Relaxed structures from a DFT study of Sb on Ga's site in Ga2O3 (R-3c)

They can include metastable forms and reference structures, such as a clean host or a free molecule. Learned potentials proposed many of the starting structures, and made any amorphous part.

A periodic cell (Ga31O48Sb, charge +2), relaxed in r2SCAN:
80
Lattice="-4.9855 -8.6352 0 -9.971 0 0 -4.9855 -2.8784 -8.9624" pbc="T T T"
Ga -14.954 -8.637 -8.673
Ga -9.999 -8.597 -8.71
Ga -7.496 -4.366 -8.712
Ga -12.412 -4.311 -8.71
O -13.967 -10.087 -7.852
O -16.702 -8.763 -7.851
O -14.193 -7.056 -7.852
O -9.222 -7.068 -7.853
O -11.478 -5.749 -7.854
O -9.206 -4.454 -7.854
O -9.024 -10.064 -7.829
O -11.711 -8.785 -7.838
O -6.473 -5.754 -7.841
O -14.169 -4.42 -7.829
O -6.713 -2.786 -7.831
O -11.721 -2.732 -7.837
Ga -12.445 -7.185 -7.027
Ga -7.495 -7.187 -7.025
Ga -9.967 -2.901 -7.025
Sb -4.985 -2.879 -6.929
Ga -17.355 -10.021 -6.418
Ga -12.552 -10.024 -6.419
Ga -14.955 -5.865 -6.419
Ga -9.969 -5.759 -6.43
O -15.671 -10.208 -5.599
O -10.754 -10.223 -5.605
O -13.238 -8.477 -5.599
O -8.242 -8.518 -5.612
O -15.955 -7.232 -5.597
O -10.952 -7.202 -5.611
O -13.222 -5.877 -5.613
O -8.227 -5.888 -5.611
O -10.728 -4.188 -5.611
O -5.711 -4.211 -5.608
O -8.443 -2.883 -5.611
O -13.441 -2.845 -5.606
Ga -9.958 -8.605 -4.76
Ga -12.441 -4.345 -4.761
Ga -7.507 -4.325 -4.76
Ga -14.955 -8.638 -4.742
Ga -12.461 -7.2 -4.184
Ga -7.475 -7.194 -4.182
Ga -9.97 -2.88 -4.183
Ga -4.982 -2.877 -4.014
O -11.473 -8.644 -3.379
O -6.496 -8.634 -3.356
O -14.195 -7.326 -3.355
O -9.204 -7.323 -3.361
O -11.709 -5.635 -3.361
O -6.716 -5.615 -3.378
O -8.992 -4.312 -3.361
O -3.997 -4.336 -3.366
O -11.716 -3.01 -3.379
O -6.736 -3.002 -3.364
O -9.215 -1.311 -3.354
O -4.215 -1.294 -3.364
Ga -9.968 -5.758 -2.546
Ga -4.992 -5.775 -2.541
Ga -7.486 -1.422 -2.54
Ga -2.471 -1.441 -2.541
Ga -14.955 -8.637 -1.947
Ga -9.953 -8.632 -1.945
Ga -12.464 -4.337 -1.946
Ga -7.489 -4.307 -1.946
O -13.219 -8.754 -1.106
O -8.216 -8.773 -1.112
O -10.705 -7.072 -1.127
O -5.751 -7.078 -1.106
O -13.455 -5.769 -1.11
O -8.465 -5.739 -1.126
O -10.735 -4.468 -1.127
O -5.745 -4.442 -1.141
O -3.251 -2.763 -1.141
O -8.236 -2.735 -1.111
O -10.938 -1.447 -1.106
O -5.954 -1.439 -1.139
Ga -12.426 -7.186 -0.334
Ga -7.503 -7.173 -0.335
Ga -9.977 -2.916 -0.336
Ga -4.983 -2.881 -0.302

A periodic cell (Ga31O48Sb), relaxed in r2SCAN:
80
Lattice="-4.9855 -8.6352 0 -9.971 0 0 -4.9855 -2.8784 -8.9624" pbc="T T T"
Ga -14.956 -8.635 -8.687
Ga -9.983 -8.56 -8.706
Ga -7.535 -4.364 -8.705
Ga -12.394 -4.343 -8.705
O -9.197 -7.023 -7.864
O -11.456 -5.794 -7.866
O -14.032 -4.725 -7.852
O -9.258 -4.45 -7.863
O -14.043 -10.046 -7.833
O -8.837 -9.789 -7.85
O -11.703 -8.779 -7.847
O -16.635 -8.717 -7.833
O -14.19 -7.139 -7.832
O -6.484 -5.745 -7.846
O -7.044 -2.754 -7.85
O -11.724 -2.741 -7.845
Sb -4.984 -2.877 -7.231
Ga -12.455 -7.203 -7.026
Ga -7.475 -7.184 -7.026
Ga -9.981 -2.881 -7.026
Ga -12.54 -10.056 -6.42
Ga -17.395 -10.018 -6.418
Ga -14.934 -5.832 -6.419
Ga -9.971 -5.758 -6.441
O -15.7 -10.202 -5.582
O -10.78 -10.19 -5.589
O -13.23 -8.501 -5.581
O -8.224 -8.484 -5.581
O -15.939 -7.208 -5.58
O -10.947 -7.202 -5.614
O -13.204 -5.909 -5.582
O -8.232 -5.882 -5.615
O -10.734 -4.192 -5.616
O -5.729 -4.244 -5.586
O -8.484 -2.881 -5.58
O -13.402 -2.838 -5.581
Ga -14.957 -8.636 -4.751
Ga -9.973 -8.631 -4.788
Ga -12.458 -4.318 -4.789
Ga -7.481 -4.323 -4.788
Ga -12.462 -7.192 -4.185
Ga -7.484 -7.195 -4.185
Ga -9.968 -2.884 -4.185
Ga -4.984 -2.877 -4.204
O -11.498 -8.636 -3.358
O -9.225 -7.319 -3.375
O -11.698 -5.621 -3.376
O -6.716 -5.638 -3.358
O -8.989 -4.33 -3.376
O -3.998 -4.309 -3.387
O -11.697 -2.996 -3.357
O -6.716 -3.015 -3.386
O -4.24 -1.307 -3.385
O -6.495 -8.629 -3.347
O -14.197 -7.33 -3.347
O -9.223 -1.308 -3.346
Ga -4.969 -5.753 -2.554
Ga -7.484 -1.455 -2.554
Ga -2.502 -1.428 -2.554
Ga -9.97 -5.756 -2.549
Ga -9.988 -8.628 -1.974
Ga -12.45 -4.307 -1.975
Ga -7.475 -4.337 -1.974
Ga -14.958 -8.636 -1.933
O -8.26 -8.773 -1.176
O -13.435 -5.731 -1.175
O -8.218 -2.772 -1.177
O -13.229 -8.761 -1.081
O -10.735 -7.064 -1.139
O -5.743 -7.079 -1.081
O -8.459 -5.766 -1.14
O -10.719 -4.446 -1.141
O -5.736 -4.444 -1.147
O -3.255 -2.75 -1.146
O -10.944 -1.436 -1.083
O -5.964 -1.445 -1.145
Ga -12.454 -7.151 -0.307
Ga -7.523 -7.21 -0.307
Ga -9.939 -2.912 -0.308
Ga -4.984 -2.878 -0.314

A periodic cell (Ga31O48Sb, charge +1, atomic moments summing to 0.9 μB), relaxed in r2SCAN:
80
Lattice="-4.9855 -8.6352 0 -9.971 0 0 -4.9855 -2.8784 -8.9624" pbc="T T T"
Ga -14.954 -8.636 -8.673
Ga -9.989 -8.576 -8.706
Ga -7.517 -4.366 -8.706
Ga -12.398 -4.33 -8.706
O -9.207 -7.047 -7.854
O -11.467 -5.773 -7.856
O -9.231 -4.451 -7.854
O -14.003 -10.068 -7.839
O -8.917 -9.92 -7.841
O -11.704 -8.781 -7.837
O -16.67 -8.741 -7.837
O -14.19 -7.095 -7.838
O -6.48 -5.75 -7.837
O -14.098 -4.586 -7.842
O -6.892 -2.764 -7.841
O -11.72 -2.739 -7.836
Sb -4.985 -2.881 -7.067
Ga -12.448 -7.196 -7.021
Ga -7.484 -7.185 -7.02
Ga -9.973 -2.892 -7.02
Ga -17.372 -10.02 -6.412
Ga -12.546 -10.04 -6.414
Ga -14.943 -5.848 -6.413
Ga -9.969 -5.759 -6.431
O -15.683 -10.205 -5.587
O -10.766 -10.209 -5.59
O -13.234 -8.489 -5.587
O -8.233 -8.502 -5.592
O -15.946 -7.22 -5.586
O -10.948 -7.202 -5.608
O -13.211 -5.893 -5.593
O -8.229 -5.885 -5.608
O -10.731 -4.191 -5.609
O -5.718 -4.226 -5.59
O -8.462 -2.883 -5.591
O -13.423 -2.842 -5.588
Ga -9.966 -8.621 -4.77
Ga -12.45 -4.331 -4.771
Ga -7.491 -4.324 -4.77
Ga -14.955 -8.637 -4.742
Ga -12.46 -7.195 -4.181
Ga -7.48 -7.196 -4.18
Ga -9.967 -2.883 -4.18
Ga -4.984 -2.879 -4.104
O -11.485 -8.64 -3.364
O -9.215 -7.322 -3.365
O -11.702 -5.627 -3.365
O -6.716 -5.628 -3.363
O -8.989 -4.323 -3.365
O -3.996 -4.323 -3.37
O -11.705 -3.004 -3.363
O -6.726 -3.01 -3.369
O -4.227 -1.302 -3.369
O -6.494 -8.631 -3.348
O -14.195 -7.329 -3.348
O -9.219 -1.31 -3.348
Ga -9.968 -5.758 -2.542
Ga -4.979 -5.766 -2.542
Ga -7.485 -1.438 -2.542
Ga -2.485 -1.435 -2.543
Ga -9.97 -8.631 -1.956
Ga -12.455 -4.323 -1.956
Ga -7.481 -4.324 -1.955
Ga -14.955 -8.637 -1.937
O -13.223 -8.76 -1.09
O -8.239 -8.773 -1.141
O -10.719 -7.068 -1.127
O -5.743 -7.078 -1.09
O -8.461 -5.754 -1.127
O -13.442 -5.749 -1.139
O -10.725 -4.456 -1.128
O -5.739 -4.444 -1.139
O -8.225 -2.756 -1.14
O -3.252 -2.757 -1.139
O -10.941 -1.44 -1.091
O -5.957 -1.443 -1.137
Ga -12.44 -7.172 -0.316
Ga -7.508 -7.192 -0.316
Ga -9.957 -2.91 -0.316
Ga -4.983 -2.88 -0.304

A periodic cell (Ga75O114Sb, charge +2), relaxed in r2SCAN:
190
Lattice="7.4783 10.0743 4.4812 12.4638 -1.4392 -4.4812 -4.9855 11.5135 -4.4812" pbc="T T T"
O 8.269 8.534 -7.832
O 5.75 10.161 -7.832
O 8.417 11.529 -7.832
Sb 7.48 10.074 -6.944
Ga 7.48 7.091 -6.425
Ga 4.894 11.566 -6.425
Ga 10.062 11.567 -6.425
O 9.208 4.461 -5.611
O 6.487 5.729 -5.593
O 11.476 5.771 -5.606
O 4.241 7.07 -5.609
O 9.206 7.082 -5.61
O 6.753 8.747 -5.605
O 1.753 8.764 -5.607
O 11.7 8.773 -5.609
O 4.024 10.075 -5.609
O 8.99 10.11 -5.603
O 1.753 11.383 -5.611
O 6.692 11.365 -5.604
O 11.737 11.389 -5.593
O 4.211 13.105 -5.593
O 9.206 13.066 -5.61
O 6.495 14.381 -5.609
O 11.475 14.378 -5.611
O 9.207 15.688 -5.607
Ga 7.48 4.3 -4.764
Ga 12.46 4.335 -4.785
Ga 0.017 8.63 -4.785
Ga 4.952 8.629 -4.751
Ga 9.993 8.609 -4.751
Ga 2.476 12.961 -4.764
Ga 7.49 12.986 -4.751
Ga 12.479 12.963 -4.764
Ga 9.959 17.258 -4.785
Ga 12.429 1.482 -4.233
Ga 9.967 5.748 -4.188
Ga 4.981 5.752 -4.18
Ga -2.438 10.084 -4.233
Ga 2.487 10.083 -4.188
Ga 12.471 10.073 -4.18
Ga 4.983 14.399 -4.18
Ga 9.981 14.394 -4.188
Ga 12.445 18.658 -4.233
Ga 7.479 10.075 -3.985
O 8.47 -0.016 -3.375
O 10.716 1.288 -3.356
O 8.234 3 -3.361
O 13.209 3.004 -3.368
O 5.968 4.319 -3.357
O 10.95 4.312 -3.37
O 3.248 5.633 -3.361
O 8.235 5.623 -3.364
O 13.215 5.623 -3.364
O 0.755 7.333 -3.364
O 5.749 7.337 -3.377
O 10.721 7.321 -3.36
O -1.51 8.647 -3.368
O 3.472 8.643 -3.36
O 8.464 8.617 -3.361
O 13.441 8.632 -3.361
O 0.752 9.949 -3.369
O 10.715 9.946 -3.377
O 5.724 9.951 -3.361
O 3.245 11.646 -3.364
O 13.219 11.644 -3.356
O -1.749 11.665 -3.356
O 8.248 11.657 -3.36
O 5.972 12.942 -3.377
O 0.974 12.958 -3.361
O 10.956 12.955 -3.364
O -1.756 14.262 -3.375
O 3.249 14.262 -3.357
O 8.242 14.26 -3.36
O 13.228 14.266 -3.361
O 5.747 15.96 -3.361
O 10.733 15.963 -3.37
O 15.722 15.979 -3.375
O 8.465 17.268 -3.364
O 13.47 17.271 -3.357
O 10.737 18.573 -3.368
Ga 4.987 2.882 -2.54
Ga 9.969 2.889 -2.537
Ga 14.943 2.892 -2.545
Ga -2.474 7.202 -2.545
Ga 2.488 7.198 -2.534
Ga 7.474 7.174 -2.521
Ga 12.465 7.191 -2.534
Ga 0.011 11.511 -2.537
Ga 4.968 11.529 -2.521
Ga 9.993 11.521 -2.521
Ga 14.954 11.513 -2.54
Ga 2.495 15.829 -2.54
Ga 7.482 15.835 -2.534
Ga 12.456 15.824 -2.537
Ga 9.967 20.13 -2.545
Ga 5.003 -0.002 -1.962
Ga 12.454 4.318 -1.952
Ga 0.005 8.644 -1.952
Ga 17.443 12.969 -1.962
Ga -0.01 17.257 -1.962
Ga 9.976 17.262 -1.952
Ga 2.49 4.321 -1.948
Ga 7.478 4.313 -1.941
Ga 4.979 8.629 -1.927
Ga 9.98 8.632 -1.927
Ga 14.955 8.631 -1.948
Ga 2.489 12.955 -1.941
Ga 7.477 12.962 -1.927
Ga 12.468 12.955 -1.94
Ga 4.99 17.271 -1.948
O 4.25 1.565 -1.129
O 1.502 2.872 -1.114
O 6.495 2.881 -1.119
O -0.763 4.197 -1.131
O 4.222 4.182 -1.118
O 9.217 4.189 -1.121
O 1.732 5.887 -1.124
O 6.719 5.885 -1.121
O 11.706 5.885 -1.122
O 16.689 5.876 -1.131
O 4.002 7.192 -1.122
O 8.989 7.197 -1.119
O 13.978 7.191 -1.124
O 1.736 8.508 -1.122
O 6.724 8.51 -1.129
O 11.713 8.505 -1.122
O 16.705 8.5 -1.114
O 4.231 10.205 -1.119
O 9.211 10.203 -1.129
O 14.21 10.2 -1.118
O 1.513 11.511 -1.121
O 6.501 11.511 -1.129
O 11.486 11.512 -1.121
O 16.462 11.533 -1.128
O 4.23 12.827 -1.121
O 9.216 12.821 -1.119
O 14.2 12.819 -1.119
O 1.741 14.523 -1.119
O 6.721 14.527 -1.122
O 11.706 14.523 -1.121
O 4.004 15.841 -1.118
O 8.993 15.831 -1.122
O 1.724 17.125 -1.129
O 6.725 17.145 -1.124
O 4.229 18.852 -1.114
O 6.509 20.15 -1.131
Ga 2.527 1.449 -0.342
Ga 4.98 5.753 -0.302
Ga 9.971 5.757 -0.294
Ga 2.493 10.075 -0.294
Ga 7.478 10.075 -0.292
Ga 12.471 10.072 -0.302
Ga 17.424 10.099 -0.342
Ga 4.985 14.399 -0.302
Ga 9.972 14.392 -0.294
Ga 2.485 18.675 -0.342
Ga 4.989 2.887 0.29
Ga 2.486 7.197 0.292
Ga 7.478 7.192 0.296
Ga 12.466 7.19 0.292
Ga 4.982 11.516 0.296
Ga 9.975 11.516 0.296
Ga 14.948 11.512 0.29
Ga 2.499 15.825 0.29
Ga 7.483 15.837 0.292
O 5.74 4.448 1.117
O 3.468 5.757 1.114
O 8.46 5.759 1.125
O 5.742 7.065 1.117
O 10.729 7.065 1.119
O 3.247 8.765 1.119
O 8.234 8.765 1.121
O 13.223 8.761 1.114
O 5.967 10.076 1.121
O 10.953 10.076 1.117
O 3.251 11.382 1.125
O 8.235 11.384 1.121
O 13.221 11.382 1.117
O 5.74 13.083 1.117
O 10.725 13.083 1.125
O 3.475 14.394 1.117
O 8.46 14.394 1.119
O 5.744 15.707 1.114
Ga 4.985 8.632 1.925
Ga 9.975 8.637 1.925
Ga 7.476 12.956 1.925
Ga 7.479 10.074 2.522
O 6.509 8.631 3.372
O 9.213 9.957 3.371
O 6.713 11.635 3.372

A periodic cell (Ga75O114Sb), relaxed in r2SCAN:
190
Lattice="7.4783 10.0743 4.4812 12.4638 -1.4392 -4.4812 -4.9855 11.5135 -4.4812" pbc="T T T"
O 8.394 8.223 -7.844
O 5.417 10.205 -7.844
O 8.62 11.793 -7.844
Sb 7.476 10.074 -7.205
Ga 7.494 7.118 -6.413
Ga 4.908 11.536 -6.412
Ga 10.028 11.567 -6.412
O 9.221 4.433 -5.591
O 6.487 5.732 -5.59
O 11.485 5.76 -5.608
O 9.226 7.045 -5.577
O 4.226 7.063 -5.603
O 6.732 8.716 -5.575
O 1.736 8.759 -5.608
O 11.709 8.764 -5.604
O 3.979 10.073 -5.577
O 9.025 10.108 -5.575
O 1.72 11.384 -5.591
O 6.673 11.397 -5.575
O 11.732 11.387 -5.59
O 4.212 13.102 -5.59
O 9.225 13.104 -5.577
O 6.495 14.394 -5.604
O 11.489 14.404 -5.591
O 9.208 15.702 -5.608
Ga 7.483 4.309 -4.769
Ga 12.47 4.346 -4.783
Ga 0.02 8.613 -4.782
Ga 4.975 8.627 -4.767
Ga 9.981 8.63 -4.767
Ga 2.482 12.95 -4.769
Ga 7.475 12.965 -4.767
Ga 12.466 12.961 -4.769
Ga 9.941 17.262 -4.782
Ga 12.445 1.52 -4.214
Ga 4.982 5.751 -4.185
Ga 9.968 5.757 -4.184
Ga -2.416 10.048 -4.213
Ga 2.492 10.075 -4.184
Ga 7.477 10.074 -4.174
Ga 12.468 10.075 -4.185
Ga 4.98 14.396 -4.186
Ga 9.97 14.39 -4.184
Ga 12.4 18.654 -4.214
O 10.722 1.307 -3.352
O 8.227 3.017 -3.358
O 13.227 3.062 -3.37
O 5.963 4.316 -3.357
O 10.95 4.323 -3.363
O 3.249 5.628 -3.364
O 8.23 5.63 -3.357
O 13.217 5.646 -3.368
O 0.772 7.316 -3.367
O 5.737 7.319 -3.355
O 10.725 7.328 -3.357
O -1.471 8.6 -3.37
O 3.475 8.634 -3.357
O 8.46 8.638 -3.359
O 13.441 8.635 -3.364
O 0.76 9.942 -3.363
O 5.742 9.94 -3.359
O 10.732 9.945 -3.355
O -1.738 11.647 -3.352
O 3.252 11.643 -3.357
O 8.228 11.643 -3.359
O 13.22 11.642 -3.357
O 10.948 12.948 -3.357
O 0.99 12.952 -3.358
O 5.961 12.958 -3.355
O 3.247 14.263 -3.357
O 8.231 14.26 -3.357
O 13.213 14.252 -3.358
O 5.741 15.958 -3.364
O 10.721 15.957 -3.363
O 8.441 17.259 -3.368
O 13.446 17.267 -3.352
O 10.675 18.559 -3.369
O 8.372 0.053 -3.339
O -1.649 14.309 -3.339
O 15.707 15.858 -3.339
Ga 4.975 2.889 -2.53
Ga 9.968 2.888 -2.537
Ga 14.964 2.89 -2.544
Ga -2.489 7.183 -2.545
Ga 2.499 7.197 -2.533
Ga 7.477 7.198 -2.534
Ga 12.458 7.202 -2.534
Ga 0.008 11.51 -2.537
Ga 4.987 11.512 -2.535
Ga 9.967 11.512 -2.535
Ga 14.95 11.5 -2.53
Ga 2.505 15.833 -2.53
Ga 7.473 15.824 -2.533
Ga 12.454 15.824 -2.537
Ga 9.955 20.15 -2.544
Ga 2.499 4.331 -1.958
Ga 12.459 4.323 -1.953
Ga 0.006 8.634 -1.952
Ga 14.939 8.634 -1.958
Ga 4.992 17.256 -1.958
Ga 9.965 17.263 -1.952
Ga 4.98 0.006 -1.949
Ga 7.476 4.324 -1.945
Ga 4.989 8.633 -1.942
Ga 9.968 8.639 -1.942
Ga 2.498 12.949 -1.945
Ga 7.473 12.948 -1.942
Ga 12.456 12.948 -1.945
Ga 17.444 12.945 -1.949
Ga 0.006 17.27 -1.949
O 1.517 2.904 -1.163
O 16.665 8.497 -1.162
O 4.248 18.82 -1.163
O 4.232 1.576 -1.12
O 6.499 2.883 -1.117
O -0.754 4.204 -1.126
O 4.234 4.201 -1.128
O 9.213 4.193 -1.123
O 1.742 5.896 -1.125
O 6.721 5.893 -1.119
O 11.701 5.886 -1.127
O 16.676 5.881 -1.126
O 4.008 7.2 -1.119
O 8.986 7.202 -1.119
O 13.962 7.196 -1.125
O 1.738 8.509 -1.127
O 6.723 8.508 -1.117
O 11.7 8.506 -1.119
O 4.235 10.202 -1.12
O 9.21 10.204 -1.118
O 14.185 10.201 -1.128
O 1.515 11.511 -1.123
O 6.498 11.51 -1.117
O 11.475 11.509 -1.118
O 16.458 11.512 -1.12
O 4.234 12.819 -1.119
O 9.209 12.817 -1.119
O 14.193 12.822 -1.117
O 1.738 14.516 -1.117
O 6.722 14.515 -1.119
O 11.701 14.518 -1.123
O 4.012 15.819 -1.128
O 8.991 15.826 -1.127
O 1.741 17.133 -1.12
O 6.726 17.129 -1.125
O 6.508 20.137 -1.125
Ga 2.51 1.484 -0.299
Ga 4.985 5.764 -0.294
Ga 9.967 5.761 -0.3
Ga 2.497 10.074 -0.3
Ga 7.477 10.074 -0.289
Ga 12.455 10.07 -0.294
Ga 17.399 10.067 -0.299
Ga 4.991 14.387 -0.294
Ga 9.967 14.387 -0.3
Ga 2.522 18.67 -0.298
Ga 5.023 2.899 0.293
Ga 2.49 7.198 0.291
Ga 7.478 7.195 0.297
Ga 12.461 7.193 0.291
Ga 4.983 11.513 0.297
Ga 9.969 11.514 0.297
Ga 14.917 11.536 0.293
Ga 2.49 15.786 0.293
Ga 7.479 15.831 0.291
O 5.763 4.469 1.119
O 3.481 5.768 1.119
O 8.461 5.754 1.112
O 5.744 7.08 1.13
O 10.729 7.063 1.106
O 3.243 8.763 1.106
O 8.228 8.767 1.129
O 13.204 8.766 1.119
O 5.97 10.077 1.128
O 10.936 10.07 1.129
O 3.245 11.382 1.112
O 8.233 11.377 1.129
O 13.188 11.392 1.119
O 5.751 13.072 1.129
O 10.726 13.085 1.112
O 3.479 14.36 1.118
O 8.458 14.396 1.106
O 5.746 15.688 1.119
Ga 4.976 8.646 1.939
Ga 9.964 8.622 1.939
Ga 7.491 12.954 1.939
Ga 7.477 10.073 2.549
O 6.505 8.638 3.406
O 9.207 9.95 3.406
O 6.719 11.633 3.406

A periodic cell (Ga31O48Sb, charge +2), relaxed in HSE06:
80
Lattice="-4.9855 -8.6352 0 -9.971 0 0 -4.9855 -2.8784 -8.9624" pbc="T T T"
Ga -14.954 -8.636 -8.671
Ga -10 -8.599 -8.705
Ga -7.493 -4.365 -8.705
Ga -12.413 -4.311 -8.705
O -13.966 -10.086 -7.853
O -16.702 -8.766 -7.852
O -14.193 -7.055 -7.852
O -9.222 -7.069 -7.851
O -11.479 -5.749 -7.852
O -9.205 -4.452 -7.852
O -9.03 -10.07 -7.83
O -11.717 -8.782 -7.841
O -6.473 -5.76 -7.843
O -14.17 -4.412 -7.83
O -6.704 -2.788 -7.83
O -11.716 -2.729 -7.842
Ga -12.442 -7.184 -7.028
Ga -7.497 -7.187 -7.029
Ga -9.967 -2.902 -7.028
Sb -4.984 -2.88 -6.936
Ga -17.353 -10.021 -6.42
Ga -12.557 -10.022 -6.42
Ga -14.953 -5.868 -6.42
Ga -9.969 -5.758 -6.427
O -15.674 -10.206 -5.598
O -10.757 -10.224 -5.608
O -13.238 -8.479 -5.597
O -8.24 -8.52 -5.612
O -15.952 -7.23 -5.597
O -10.951 -7.2 -5.61
O -13.222 -5.879 -5.612
O -8.228 -5.89 -5.612
O -10.728 -4.189 -5.611
O -5.711 -4.212 -5.612
O -8.445 -2.881 -5.611
O -13.441 -2.844 -5.608
Ga -9.956 -8.604 -4.764
Ga -12.44 -4.346 -4.765
Ga -7.51 -4.325 -4.766
Ga -14.954 -8.637 -4.742
Ga -12.461 -7.201 -4.184
Ga -7.472 -7.194 -4.184
Ga -9.973 -2.877 -4.184
Ga -4.983 -2.878 -3.995
O -11.471 -8.645 -3.381
O -6.494 -8.633 -3.355
O -14.195 -7.326 -3.354
O -9.202 -7.326 -3.361
O -11.712 -5.633 -3.361
O -6.717 -5.613 -3.381
O -8.991 -4.31 -3.362
O -3.998 -4.333 -3.362
O -11.717 -3.011 -3.38
O -6.734 -3.004 -3.361
O -9.216 -1.31 -3.354
O -4.216 -1.297 -3.36
Ga -9.969 -5.758 -2.552
Ga -4.994 -5.776 -2.544
Ga -7.487 -1.422 -2.545
Ga -2.468 -1.44 -2.544
Ga -14.954 -8.637 -1.939
Ga -9.954 -8.632 -1.938
Ga -12.465 -4.334 -1.939
Ga -7.487 -4.309 -1.939
O -13.214 -8.757 -1.111
O -8.217 -8.772 -1.111
O -10.707 -7.07 -1.128
O -5.751 -7.074 -1.111
O -13.453 -5.769 -1.109
O -8.466 -5.742 -1.128
O -10.734 -4.467 -1.129
O -5.743 -4.443 -1.137
O -3.252 -2.76 -1.137
O -8.237 -2.738 -1.11
O -10.941 -1.448 -1.11
O -5.955 -1.441 -1.137
Ga -12.429 -7.191 -0.339
Ga -7.499 -7.173 -0.339
Ga -9.979 -2.913 -0.339
Ga -4.984 -2.881 -0.294

A periodic cell (Ga31O48Sb), relaxed in HSE06:
80
Lattice="-4.9855 -8.6352 0 -9.971 0 0 -4.9855 -2.8784 -8.9624" pbc="T T T"
Ga -14.956 -8.636 -8.679
Ga -9.986 -8.563 -8.704
Ga -7.532 -4.364 -8.704
Ga -12.396 -4.341 -8.703
O -8.838 -9.795 -7.854
O -9.197 -7.025 -7.863
O -11.457 -5.792 -7.865
O -14.037 -4.72 -7.855
O -9.256 -4.449 -7.864
O -7.04 -2.752 -7.855
O -14.045 -10.048 -7.831
O -11.703 -8.779 -7.843
O -16.634 -8.714 -7.831
O -14.188 -7.141 -7.832
O -6.484 -5.745 -7.844
O -11.726 -2.742 -7.842
Sb -4.985 -2.877 -7.216
Ga -12.455 -7.205 -7.031
Ga -7.474 -7.183 -7.03
Ga -9.983 -2.881 -7.03
Ga -12.543 -10.059 -6.42
Ga -17.395 -10.014 -6.419
Ga -14.931 -5.834 -6.42
Ga -9.971 -5.757 -6.443
O -15.703 -10.201 -5.583
O -10.778 -10.191 -5.589
O -13.228 -8.504 -5.582
O -8.227 -8.483 -5.582
O -15.937 -7.206 -5.582
O -10.945 -7.201 -5.616
O -13.202 -5.908 -5.583
O -8.232 -5.881 -5.616
O -10.736 -4.193 -5.616
O -5.729 -4.243 -5.587
O -8.484 -2.884 -5.581
O -13.403 -2.839 -5.583
Ga -14.956 -8.636 -4.757
Ga -9.974 -8.63 -4.788
Ga -12.457 -4.319 -4.788
Ga -7.481 -4.324 -4.788
Ga -12.461 -7.192 -4.186
Ga -7.483 -7.196 -4.186
Ga -9.968 -2.882 -4.186
Ga -4.984 -2.878 -4.198
O -11.498 -8.634 -3.354
O -6.494 -8.63 -3.35
O -14.196 -7.33 -3.35
O -9.225 -7.318 -3.377
O -11.697 -5.62 -3.377
O -6.717 -5.639 -3.354
O -8.99 -4.33 -3.379
O -3.997 -4.309 -3.387
O -11.696 -2.996 -3.353
O -6.715 -3.016 -3.387
O -4.241 -1.307 -3.386
O -9.222 -1.307 -3.35
Ga -4.967 -5.755 -2.557
Ga -7.486 -1.456 -2.557
Ga -2.503 -1.425 -2.557
Ga -9.971 -5.756 -2.549
Ga -9.989 -8.628 -1.971
Ga -12.447 -4.307 -1.972
Ga -7.476 -4.338 -1.972
Ga -14.957 -8.635 -1.934
O -8.261 -8.774 -1.178
O -13.437 -5.729 -1.178
O -8.215 -2.772 -1.181
O -13.233 -8.76 -1.079
O -10.738 -7.064 -1.137
O -5.741 -7.083 -1.081
O -8.459 -5.769 -1.138
O -10.716 -4.443 -1.139
O -5.734 -4.446 -1.145
O -3.255 -2.748 -1.144
O -10.941 -1.432 -1.082
O -5.967 -1.446 -1.142
Ga -12.458 -7.15 -0.306
Ga -7.521 -7.213 -0.307
Ga -9.934 -2.907 -0.307
Ga -4.985 -2.879 -0.312

A periodic cell (Ga31O48Sb, charge +1, net moment 1 μB), relaxed in HSE06:
80
Lattice="-4.9855 -8.6352 0 -9.971 0 0 -4.9855 -2.8784 -8.9624" pbc="T T T"
Ga -14.954 -8.637 -8.668
Ga -9.99 -8.578 -8.702
Ga -7.514 -4.366 -8.702
Ga -12.4 -4.329 -8.702
O -9.208 -7.047 -7.852
O -11.466 -5.772 -7.853
O -9.23 -4.452 -7.852
O -14.005 -10.069 -7.836
O -8.917 -9.921 -7.839
O -11.706 -8.78 -7.836
O -16.668 -8.739 -7.836
O -14.188 -7.098 -7.836
O -6.479 -5.753 -7.837
O -14.098 -4.586 -7.838
O -6.891 -2.763 -7.838
O -11.718 -2.738 -7.836
Sb -4.981 -2.881 -7.064
Ga -12.445 -7.196 -7.022
Ga -7.484 -7.184 -7.022
Ga -9.976 -2.894 -7.021
Ga -17.371 -10.016 -6.415
Ga -12.551 -10.042 -6.414
Ga -14.939 -5.854 -6.414
Ga -9.969 -5.759 -6.429
O -15.688 -10.204 -5.584
O -10.762 -10.212 -5.594
O -13.232 -8.493 -5.584
O -8.231 -8.502 -5.589
O -15.943 -7.218 -5.583
O -10.946 -7.203 -5.607
O -13.21 -5.896 -5.59
O -8.228 -5.886 -5.608
O -10.732 -4.192 -5.608
O -5.717 -4.223 -5.594
O -8.465 -2.884 -5.589
O -13.426 -2.843 -5.592
Ga -9.964 -8.619 -4.769
Ga -12.448 -4.332 -4.77
Ga -7.494 -4.326 -4.769
Ga -14.954 -8.637 -4.742
Ga -12.459 -7.196 -4.179
Ga -7.478 -7.197 -4.18
Ga -9.968 -2.882 -4.18
Ga -4.982 -2.88 -4.09
O -11.484 -8.641 -3.362
O -9.213 -7.322 -3.363
O -11.702 -5.626 -3.363
O -6.716 -5.628 -3.362
O -8.989 -4.323 -3.364
O -3.996 -4.322 -3.37
O -11.705 -3.003 -3.361
O -6.723 -3.011 -3.369
O -4.228 -1.303 -3.368
O -6.493 -8.632 -3.347
O -14.194 -7.329 -3.346
O -9.219 -1.31 -3.345
Ga -9.968 -5.758 -2.54
Ga -4.978 -5.767 -2.543
Ga -7.486 -1.441 -2.543
Ga -2.485 -1.433 -2.543
Ga -9.972 -8.63 -1.951
Ga -12.452 -4.32 -1.951
Ga -7.48 -4.327 -1.951
Ga -14.954 -8.637 -1.93
O -13.222 -8.762 -1.09
O -8.241 -8.775 -1.142
O -10.724 -7.068 -1.126
O -5.743 -7.079 -1.09
O -8.459 -5.76 -1.125
O -13.442 -5.747 -1.141
O -10.721 -4.453 -1.126
O -5.737 -4.445 -1.136
O -8.222 -2.759 -1.142
O -3.252 -2.755 -1.135
O -10.941 -1.44 -1.089
O -5.959 -1.445 -1.134
Ga -12.446 -7.173 -0.314
Ga -7.505 -7.198 -0.315
Ga -9.953 -2.906 -0.314
Ga -4.983 -2.881 -0.298
